Relaxed structures: SrAgBiSe3

Superlattices of SrAgBiSe3 and SrAgBiS3 were built with (010) interfaces. Each has n planes of Se and then n of S, and n was varied. Indices refer to the conventional cell of the ordered crystal (P21/m). Each stands free: its atoms and lattice relaxed, so the two kinds of layer share one in-plane lattice. The two pure crystals are given unstrained, in the same structure.

SrAgBiSe3 (P21/m), relaxed in PBEsol (GPAW):
{"group": "P2_1/m", "cell": {"a": 8.481, "b": 4.182, "c": 9.19, "beta": 102.85}, "sites": [["Ag", "2e", 0.0843, 0.75, 0.0876], ["Bi", "2e", 0.3259, 0.25, 0.3403], ["Se", "2e", 0.0949, 0.75, 0.3823], ["Se", "2e", 0.2495, 0.25, 0.0087], ["Se", "2e", 0.4303, 0.25, 0.6617], ["Sr", "2e", 0.1878, 0.75, 0.7471]]}

Sr2Ag2Bi2Se3S3 (Pm), 1 + 1 superlattice, relaxed in PBEsol (GPAW):
{"group": "Pm", "cell": {"a": 8.388, "b": 4.11, "c": 9.005, "beta": 103.11}, "sites": [["Ag", "1a", 0.0863, 0, 0.0871], ["Ag", "1b", 0.9097, 0.5, 0.908], ["Bi", "1a", 0.6764, 0, 0.6586], ["Bi", "1b", 0.3281, 0.5, 0.339], ["S", "1b", 0.234, 0.5, 0.0055], ["S", "1b", 0.4345, 0.5, 0.6531], ["S", "1b", 0.9026, 0.5, 0.6231], ["Se", "1a", 0.0972, 0, 0.3875], ["Se", "1a", 0.5701, 0, 0.3307], ["Se", "1a", 0.7427, 0, 0.9937], ["Sr", "1a", 0.1997, 0, 0.7514], ["Sr", "1b", 0.8187, 0.5, 0.2623]]}

Sr2Ag2Bi2Se3S3 (Pm), 1 + 1 superlattice, relaxed in r2SCAN (VASP):
{"group": "Pm", "cell": {"a": 8.536, "b": 4.159, "c": 9.121, "beta": 103.52}, "sites": [["Ag", "1a", 0.0906, 0, 0.0845], ["Ag", "1b", 0.9126, 0.5, 0.9131], ["Bi", "1a", 0.6761, 0, 0.659], ["Bi", "1b", 0.3283, 0.5, 0.3415], ["S", "1b", 0.2353, 0.5, 0.0025], ["S", "1b", 0.4339, 0.5, 0.6507], ["S", "1b", 0.8953, 0.5, 0.6243], ["Se", "1a", 0.0985, 0, 0.3841], ["Se", "1a", 0.5675, 0, 0.3338], ["Se", "1a", 0.745, 0, 0.9934], ["Sr", "1a", 0.202, 0, 0.7498], ["Sr", "1b", 0.8148, 0.5, 0.2632]]}

Sr2Ag2Bi2Se3S3 (P-1), 2 + 2 superlattice, relaxed in PBEsol (GPAW):
{"group": "P-1", "cell": {"a": 8.22, "b": 8.373, "c": 9.014, "alpha": 76.97, "beta": 89.94, "gamma": 89.99}, "sites": [["Ag", "2i", 0.1268, 0.9121, 0.0867], ["Ag", "2i", 0.3771, 0.09, 0.9089], ["Bi", "2i", 0.1302, 0.3265, 0.6581], ["Bi", "2i", 0.3796, 0.6736, 0.3359], ["S", "2i", 0.3751, 0.0973, 0.6223], ["S", "2i", 0.3757, 0.571, 0.6508], ["S", "2i", 0.3764, 0.7627, 0.0041], ["Se", "2i", 0.1248, 0.9047, 0.3839], ["Se", "2i", 0.1255, 0.4337, 0.3311], ["Se", "2i", 0.1267, 0.254, 0.9941], ["Sr", "2i", 0.1359, 0.8085, 0.7477], ["Sr", "2i", 0.3855, 0.1861, 0.2621]]}

Sr2Ag2Bi2Se3S3 (P-1), 2 + 2 superlattice, relaxed in r2SCAN (VASP):
{"group": "P-1", "cell": {"a": 8.317, "b": 8.508, "c": 9.134, "alpha": 76.52, "beta": 89.93, "gamma": 89.99}, "sites": [["Ag", "2i", 0.1273, 0.9112, 0.0824], ["Ag", "2i", 0.3777, 0.0904, 0.9121], ["Bi", "2i", 0.1299, 0.3267, 0.6587], ["Bi", "2i", 0.3795, 0.6727, 0.3374], ["S", "2i", 0.3754, 0.1011, 0.6242], ["S", "2i", 0.3759, 0.5703, 0.6486], ["S", "2i", 0.3765, 0.7623, 0.0024], ["Se", "2i", 0.1254, 0.9009, 0.3806], ["Se", "2i", 0.1258, 0.4344, 0.3346], ["Se", "2i", 0.127, 0.2534, 0.9942], ["Sr", "2i", 0.1354, 0.8061, 0.7461], ["Sr", "2i", 0.3852, 0.188, 0.2632]]}

SrAgBiS3 (P21/m), relaxed in PBEsol (GPAW):
{"group": "P2_1/m", "cell": {"a": 8.258, "b": 4.032, "c": 8.852, "beta": 103.08}, "sites": [["Ag", "2e", 0.0932, 0.75, 0.09], ["Bi", "2e", 0.3283, 0.25, 0.3364], ["S", "2e", 0.099, 0.75, 0.3791], ["S", "2e", 0.2427, 0.25, 0.0018], ["S", "2e", 0.43, 0.25, 0.6566], ["Sr", "2e", 0.188, 0.75, 0.7388]]}

SrAgBiS3 (P21/m), relaxed in r2SCAN (VASP):
{"group": "P2_1/m", "cell": {"a": 8.375, "b": 4.081, "c": 8.965, "beta": 103.51}, "sites": [["Ag", "2e", 0.0937, 0.75, 0.0867], ["Bi", "2e", 0.3282, 0.25, 0.3375], ["S", "2e", 0.1021, 0.75, 0.3772], ["S", "2e", 0.2433, 0.25, 0.0018], ["S", "2e", 0.4314, 0.25, 0.6545], ["Sr", "2e", 0.1909, 0.75, 0.7386]]}
